Relaxed structures: RhCu2Al3

In RhCu2Al3, every Rh atom was replaced by Ru or Pt. Each began in the structure of RhCu2Al3, and the atoms and the lattice relaxed within its symmetry.

RhCu2Al3 (P-3m1), relaxed in PBEsol (Quantum ESPRESSO):
{"group": "P-3m1", "cell": {"a": 4.178, "c": 5.148}, "sites": [["Al", "1b", 0, 0, 0.5], ["Al", "2d", "1/3", "2/3", 0.8269], ["Cu", "2d", "1/3", "2/3", 0.3195], ["Rh", "1a", 0, 0, 0]]}

RhCu2Al3 (P-3m1), relaxed in optB86b-vdW (VASP):
{"group": "P-3m1", "cell": {"a": 4.206, "c": 5.181}, "sites": [["Al", "1b", 0, 0, 0.5], ["Al", "2d", "1/3", "2/3", 0.828], ["Cu", "2d", "1/3", "2/3", 0.3213], ["Rh", "1a", 0, 0, 0]]}

RhCu2Al3 (P-3m1), relaxed in BEEF-vdW (VASP):
{"group": "P-3m1", "cell": {"a": 4.238, "c": 5.219}, "sites": [["Al", "1b", 0, 0, 0.5], ["Al", "2d", "1/3", "2/3", 0.8289], ["Cu", "2d", "1/3", "2/3", 0.3229], ["Rh", "1a", 0, 0, 0]]}

RhCu2Al3 (P-3m1), relaxed in LAK (VASP):
{"group": "P-3m1", "cell": {"a": 4.222, "c": 5.208}, "sites": [["Al", "1b", 0, 0, 0.5], ["Al", "2d", "1/3", "2/3", 0.8297], ["Cu", "2d", "1/3", "2/3", 0.3247], ["Rh", "1a", 0, 0, 0]]}

RhCu2Al3 (P-3m1), relaxed in HSE06 (VASP):
{"group": "P-3m1", "cell": {"a": 4.201, "c": 5.171}, "sites": [["Al", "1b", 0, 0, 0.5], ["Al", "2d", "1/3", "2/3", 0.832], ["Cu", "2d", "1/3", "2/3", 0.3223], ["Rh", "1a", 0, 0, 0]]}

RhCu2Al3 (P-3m1), relaxed in LDA (SIESTA):
{"group": "P-3m1", "cell": {"a": 4.144, "c": 5.109}, "sites": [["Al", "1b", 0, 0, 0.5], ["Al", "2d", "1/3", "2/3", 0.8268], ["Cu", "2d", "1/3", "2/3", 0.3208], ["Rh", "1a", 0, 0, 0]]}

RuCu2Al3 (P-3m1), relaxed in PBEsol (Quantum ESPRESSO):
{"group": "P-3m1", "cell": {"a": 4.156, "c": 5.196}, "sites": [["Al", "1b", 0, 0, 0.5], ["Al", "2d", "1/3", "2/3", 0.8259], ["Cu", "2d", "1/3", "2/3", 0.3094], ["Ru", "1a", 0, 0, 0]]}

RuCu2Al3 (P-3m1), relaxed in BEEF-vdW (VASP):
{"group": "P-3m1", "cell": {"a": 4.213, "c": 5.266}, "sites": [["Al", "1b", 0, 0, 0.5], ["Al", "2d", "1/3", "2/3", 0.8288], ["Cu", "2d", "1/3", "2/3", 0.3138], ["Ru", "1a", 0, 0, 0]]}

RuCu2Al3 (P-3m1), relaxed in LAK (VASP):
{"group": "P-3m1", "cell": {"a": 4.201, "c": 5.249}, "sites": [["Al", "1b", 0, 0, 0.5], ["Al", "2d", "1/3", "2/3", 0.8293], ["Cu", "2d", "1/3", "2/3", 0.3141], ["Ru", "1a", 0, 0, 0]]}

PtCu2Al3 (P-3m1), relaxed in PBEsol (Quantum ESPRESSO):
{"group": "P-3m1", "cell": {"a": 4.231, "c": 5.164}, "sites": [["Al", "1b", 0, 0, 0.5], ["Al", "2d", "1/3", "2/3", 0.8297], ["Cu", "2d", "1/3", "2/3", 0.3411], ["Pt", "1a", 0, 0, 0]]}

PtCu2Al3 (P-3m1), relaxed in optB86b-vdW (VASP):
{"group": "P-3m1", "cell": {"a": 4.261, "c": 5.205}, "sites": [["Al", "1b", 0, 0, 0.5], ["Al", "2d", "1/3", "2/3", 0.8318], ["Cu", "2d", "1/3", "2/3", 0.3452], ["Pt", "1a", 0, 0, 0]]}

PtCu2Al3 (P-3m1), relaxed in BEEF-vdW (VASP):
{"group": "P-3m1", "cell": {"a": 4.291, "c": 5.244}, "sites": [["Al", "1b", 0, 0, 0.5], ["Al", "2d", "1/3", "2/3", 0.832], ["Cu", "2d", "1/3", "2/3", 0.3446], ["Pt", "1a", 0, 0, 0]]}

PtCu2Al3 (P-3m1), relaxed in LAK (VASP):
{"group": "P-3m1", "cell": {"a": 4.266, "c": 5.209}, "sites": [["Al", "1b", 0, 0, 0.5], ["Al", "2d", "1/3", "2/3", 0.8315], ["Cu", "2d", "1/3", "2/3", 0.3411], ["Pt", "1a", 0, 0, 0]]}

PtCu2Al3 (P-3m1), relaxed in HSE06 (VASP):
{"group": "P-3m1", "cell": {"a": 4.256, "c": 5.196}, "sites": [["Al", "1b", 0, 0, 0.5], ["Al", "2d", "1/3", "2/3", 0.8337], ["Cu", "2d", "1/3", "2/3", 0.3434], ["Pt", "1a", 0, 0, 0]]}

PtCu2Al3 (P-3m1), relaxed in LDA (SIESTA):
{"group": "P-3m1", "cell": {"a": 4.199, "c": 5.131}, "sites": [["Al", "1b", 0, 0, 0.5], ["Al", "2d", "1/3", "2/3", 0.8298], ["Cu", "2d", "1/3", "2/3", 0.3429], ["Pt", "1a", 0, 0, 0]]}
